Hexagonal BaSrCr2O6 from first principles

The starting structure is that of BaMnO3 (P63/mmc), with Mn replaced by Cr, and the Ba on one of its sites replaced by Sr.

VASP relaxed the atoms and the lattice in PBE+U, with PBE PAW potentials (O, Cr_pv, Sr_sv, Ba_sv_GW), a 520 eV cutoff, Gaussian smearing of 0.05 eV, U = 3.7 eV on Cr d and 5×5×3 k-points along the computed cell's own vectors. r2SCAN was run once at that geometry, with no U, from the same starting spins. Its potential for Cr has the 3p shell in the core. The spins are collinear and spin–orbit coupling is left out, so no moment has an orbital part. An atom's moment is the part within a sphere round it, so the atoms' moments needn't add up to the cell's. In a test, such moments on V to Ni lay typically 0.2 to 0.4 μB from measured ordered moments. In a test, a search of spin orders like the one below ended with antiparallel spins for three in four known antiferromagnets, and with parallel ones for seven in eight ferromagnets.

Computing times, on virtual CPUs of a shared Intel Xeon server
Method | k-points | Work | Runs | Total CPU time
PBE+U (VASP) | 5×5×3 | 1 cell of 20 atoms, relaxed | 9 | 4.7 h
r2SCAN (VASP) | 5×5×3 | 1 cell of 20 atoms, fixed geometry | 1 | 33 min
A total includes any relaxation, mostly from another method's geometry, and further runs for band edges, spin states, other properties or references, whose cells and meshes can differ.

The PBE+U formation energy is against the pure elements, each relaxed by the same method but with no U on Cr. It includes the fitted corrections of Wang et al. (2021) that the Materials Project uses: −0.687 eV for each O and −1.999 eV for each Cr. In a test on known compounds, such values lay typically 0.05 eV per atom from measured enthalpies, and over 0.18 in one case of ten. It doesn't show whether the crystal is stable against other compounds.

The crystal is hexagonal (P63/mmc). Its 20-atom cell in extended XYZ format, in Å:
20
Lattice="5.6399 0 0 -2.8199 4.8843 0 0 0 9.3304" pbc="T T T"
O 2.82 3.09 6.998
O 1.554 0.897 6.998
O 0 1.794 2.333
O -1.266 3.987 2.333
O 1.266 3.987 2.333
O 4.086 0.897 6.998
O -1.41 2.442 4.665
O 1.41 2.442 4.665
O 1.41 2.442 0
O 2.82 0 0
O 2.82 0 4.665
O -1.41 2.442 0
Cr 0 3.256 1.043
Cr 2.82 1.628 5.708
Cr 0 3.256 3.622
Cr 2.82 1.628 8.287
Sr 2.82 1.628 2.333
Sr 0 3.256 6.998
Ba 0 0 4.665
Ba 0 0 0

Spin moments in μB, in the same order of atoms:
PBE+U: 0.05 0.05 −0.05 −0.05 −0.05 0.05 0.00 0.00 0.00 0.00 0.00 0.00 2.04 −2.04 2.04 −2.04 0.00 0.00 0.00 0.00
r2SCAN: 0.06 0.06 −0.06 −0.06 −0.06 0.06 0.00 0.00 0.00 0.00 0.00 0.00 1.97 −1.97 1.97 −1.97 0.00 0.00 0.00 0.00

Net spin moment of the 20-atom cell: PBE+U gives 0.00 μB, r2SCAN gives 0.00 μB
Formation energy: PBE+U gives −2.571 eV/atom
Volume: PBE+U gives 12.85 Å³ per atom

In PBE+U the state given has antiparallel spins that cancel, and a gap at the computed k-points. Its spins started with sizes of 4 μB on Cr. The crystal was first relaxed from a start with parallel spins, and two other patterns of signs were then tried at that geometry. The lower lay 36 meV per atom of Cr below the first state, so it was relaxed in its turn and is the one given. The first had parallel spins, with a net moment of 8.00 μB for this cell. An order that wasn't tried may lie lower. The relaxation kept the symmetry of the atoms and their starting spins. Any distortions of under 0.02 Å were then averaged out.